Relaxed structures: Ga2Al3As4Sb

One point defect at a time was put into Ga2Al3As4Sb: As vacancy (site 1 of 4); As vacancy (site 2 of 4). The perfect cell has 30 atoms. Its lattice was held, and the atoms relaxed.

Ga2Al3As4Sb (Cm), relaxed in PBE (VASP):
{"group": "Cm", "cell": {"a": 7.147, "b": 4.126, "c": 17.01, "beta": 98.05}, "sites": [["Al", "2a", 0.0999, 0.5, 0.7996], ["Al", "2a", 0.2015, 0, 0.6049], ["Al", "2a", 0.3966, 0, 0.1897], ["As", "2a", 0.0477, 0, 0.1432], ["As", "2a", 0.149, 0.5, 0.9468], ["As", "2a", 0.251, 0, 0.7525], ["As", "2a", 0.3526, 0.5, 0.5582], ["Ga", "2a", 0.3037, 0.5, 0.4109], ["Ga", "2a", 0.4983, 0.5, 0.9948], ["Sb", "2a", 0.4499, 0, 0.3494]]}

A neutral As vacancy (site 1 of 4) in Ga2Al3As4Sb (Cm), 30-atom cell, relaxed in PBE (VASP):
29
Lattice="-6.1896 -3.5736 0 0 -7.1472 0 2.0632 1.1912 16.8419" pbc="T T T"
As -4.113 -7.14 2.312
As -0.047 -7.131 2.272
As -2.072 -3.62 2.282
Al -4.151 -4.758 3.081
Al -0.011 -4.773 3.107
Al -2.068 -1.212 3.085
Sb -4.138 -4.759 5.832
Sb -2.061 -1.207 5.835
Sb 0.008 -4.764 5.859
Ga -2.067 -5.955 6.93
Ga -4.112 -2.383 6.957
Ga 0.006 -2.368 6.957
As -2.068 -5.963 9.436
As -4.093 -2.392 9.456
As 0.012 -2.356 9.456
Al -4.142 -7.161 10.267
Al 0.01 -7.105 10.272
Al -2.017 -3.593 10.274
As -4.154 -7.171 12.77
As 0.014 -7.089 12.778
As -1.997 -3.604 12.781
Al -4.111 -4.765 13.503
Al -2.048 -1.19 13.502
Al 0.03 -4.76 13.839
As -4.146 -4.761 15.957
As -2.076 -1.212 15.958
Ga 1.823 -5.83 16.523
Ga -0.008 -2.627 16.54
Ga -1.936 -5.885 16.591

A neutral As vacancy (site 2 of 4) in Ga2Al3As4Sb (Cm), 30-atom cell, relaxed in PBE (VASP):
29
Lattice="-6.1896 -3.5736 0 0 -7.1472 0 2.0632 1.1912 16.8419" pbc="T T T"
As -4.136 -7.14 2.355
As -2.062 -3.586 2.355
As 0.008 0.005 2.378
Al -4.119 -4.769 3.186
Al 0 -4.757 3.186
Al -2.07 -1.195 3.161
Sb -4.09 -4.785 5.93
Sb 0.001 -4.723 5.93
Sb -2.09 -1.207 5.91
Ga -2.011 -5.989 7.044
Ga -4.172 -2.409 7.036
Ga -0.003 -2.321 7.044
As -1.996 -5.998 9.543
As -4.193 -2.421 9.536
As -0.003 -2.303 9.543
Al -4.128 -7.148 10.214
Al -2.065 -3.574 10.214
Al 0.004 0.002 10.754
As -4.129 -7.15 12.674
As -2.067 -3.575 12.674
Al -0.005 -4.938 13.268
Al -4.279 -4.682 13.268
Al -1.91 -1.103 13.273
As 0.003 -4.806 15.802
As -4.161 -4.742 15.802
As -2.032 -1.173 15.805
Ga -2.066 -5.953 16.65
Ga -4.124 -2.381 16.667
Ga 0.001 -2.386 16.65
